Relaxed structures: Sn2Ge2Se3Te

In Sn2Ge2Se3Te, a fraction x of the Se atoms was replaced by S. Every composition used one cell of 8 atoms with 3 of these sites, and the atoms and the lattice relaxed.

Sn2Ge2Se3Te (Pm), relaxed in rev-vdW-DF2 (Quantum ESPRESSO):
{"group": "Pm", "cell": {"a": 4.624, "b": 4.089, "c": 11.423, "beta": 90.12}, "sites": [["Ge", "1a", 0.6224, 0, 0.3829], ["Ge", "1b", 0.3508, 0.5, 0.605], ["Se", "1a", 0.517, 0, 0.1603], ["Se", "1a", 0.9955, 0, 0.6351], ["Se", "1b", 0.9841, 0.5, 0.3651], ["Sn", "1a", 0.9353, 0, 0.8769], ["Sn", "1b", 0.1118, 0.5, 0.1277], ["Te", "1b", 0.4831, 0.5, 0.847]]}
